Relaxed structures: Ba2Sc2O5

In Ba2Sc2O5, every Sc atom was replaced by Y, In or Lu. Each began in the structure of Ba2Sc2O5, and the atoms and the lattice relaxed within its symmetry.

Ba2In2O5 (C2/m), relaxed in PBEsol (VASP):
{"group": "C2/m", "cell": {"a": 11.778, "b": 4.34, "c": 6.312, "beta": 109.7}, "sites": [["Ba", "4i", 0.1102, 0.5, 0.3228], ["In", "4i", 0.1451, 0, 0.8736], ["O", "2a", 0, 0, 0], ["O", "4i", 0.1527, 0, 0.5547], ["O", "4i", 0.1639, 0.5, 0.932]]}

Ba2Lu2O5 (C2/m), relaxed in PBEsol (VASP):
{"group": "C2/m", "cell": {"a": 12.194, "b": 4.339, "c": 6.382, "beta": 111.27}, "sites": [["Ba", "4i", 0.114, 0.5, 0.3216], ["Lu", "4i", 0.1449, 0, 0.8742], ["O", "2a", 0, 0, 0], ["O", "4i", 0.152, 0, 0.5549], ["O", "4i", 0.1671, 0.5, 0.9398]]}

Ba2Y2O5 (C2/m), held on the lattice of Ba2Sc2O5, relaxed in r2SCAN (VASP) (doubtful: two programs disagree under PBEsol):
{"group": "C2/m", "cell": {"a": 11.771, "b": 4.232, "c": 6.292, "beta": 107.66}, "sites": [["Ba", "4i", 0.1084, 0.5, 0.3161], ["O", "2a", 0, 0, 0], ["O", "4i", 0.1495, 0, 0.5316], ["O", "4i", 0.1671, 0.5, 0.9377], ["Y", "4i", 0.1431, 0, 0.8605]]}

Ba2Y2O5 (C2/m), held on the lattice of Ba2Sc2O5, relaxed in PBEsol (VASP) (doubtful: two programs disagree under PBEsol):
{"group": "C2/m", "cell": {"a": 11.696, "b": 4.203, "c": 6.226, "beta": 107.97}, "sites": [["Ba", "4i", 0.1084, 0.5, 0.3152], ["O", "2a", 0, 0, 0], ["O", "4i", 0.1507, 0, 0.5297], ["O", "4i", 0.1668, 0.5, 0.9399], ["Y", "4i", 0.1429, 0, 0.8596]]}
